Monoclinic Ag3PdZn2Si4 from first principles

Ag3PdZn2Si4 was built from Pd2ZnSi2 (C2/m) by replacing 75% of the Pd by Ag in an ordered pattern.

Method
Structure relaxed by r2SCAN in a DFT program. Relaxed separately: the hybrid HSE12 and PBEsol.

Computing times, on virtual CPUs of a shared AMD EPYC server
Method | k-points | One run
r2SCAN | 6×6×6 | 2.2 min on 1 CPU
PBEsol | 6×6×6 | 84 s on 1 CPU
HSE12 | 6×6×6 | 5.5 min on 6 CPUs
One run is the wall time to compute the 10-atom cell from scratch, at fixed geometry with those k-points, plus any analysis of its bands, orbitals and charges, which differs between methods.

A machine-learned potential finds that this structure, once disturbed, distorts and gains at least 5 meV per atom. r2SCAN: This metal's shear constants change too much with the k-mesh or smearing to give. HSE12 tends to make a metal's bands too wide and its moments too large, so a GGA is often nearer to measurement. HSE12 is a refit of the screened hybrid HSE06, with more exact exchange. The density of states is a broadened average over interpolated bands, and can be 20% or more from the value at the Fermi level itself.

Structure
The crystal is monoclinic (C2). Its primitive cell in POSCAR format:
Ag3PdZn2Si4
1.0
-5.5468 0 -0.238
1.4688 -3.5209 4.5031
1.4688 3.5209 4.5031
Si Zn Ag Pd
4 2 3 1
Direct
0.7202 0.1066 0.1413
0.2549 0.6318 0.6201
0.7451 0.3799 0.3682
0.2798 0.8587 0.8934
0.2219 0.2759 0.2418
0.7781 0.7582 0.7241
0.5 0.2891 0.7109
0 0.8012 0.1988
0 0.2063 0.7937
0.5 0.6924 0.3076

Stability
At 0 K, PBEsol finds no imaginary vibration at the zone centre, though the machine-learned potential PET-OMAD-S finds a vibration that is very soft or unstable. In r2SCAN it is unstable against its elements.

Properties
Formation energy (eV/atom): r2SCAN gives 0.134, PBEsol gives 0.052
Volume per atom (Å³): r2SCAN gives 17.34, HSE12 gives 17.51, PBEsol gives 16.99
Bulk modulus (GPa): r2SCAN gives 98, PBEsol gives 104
Density of states within 0.4 eV of E_F (states/eV per atom): r2SCAN gives 0.29, HSE12 gives 0.24, PBEsol gives 0.31
Shear modulus (GPa): PBEsol gives 31

It has no band gap in r2SCAN. It has none in HSE12 either.